Relaxed structures: GeSiO4

In GeSiO4, every Ge atom was replaced by Ti, Zr, Sn or Hf. Each began in the structure of GeSiO4, and the atoms and the lattice relaxed within its symmetry.

TiSiO4 (P21/c), held on the lattice of GeSiO4, relaxed in PBEsol (VASP):
{"group": "P2_1/c", "cell": {"a": 5.119, "b": 4.319, "c": 5.118, "beta": 113.94}, "sites": [["O", "4e", 0.1699, 0.675, 0.8709], ["O", "4e", 0.366, 0.2084, 0.1676], ["Si", "2d", 0.5, 0, 0.5], ["Ti", "2a", 0, 0, 0]]}
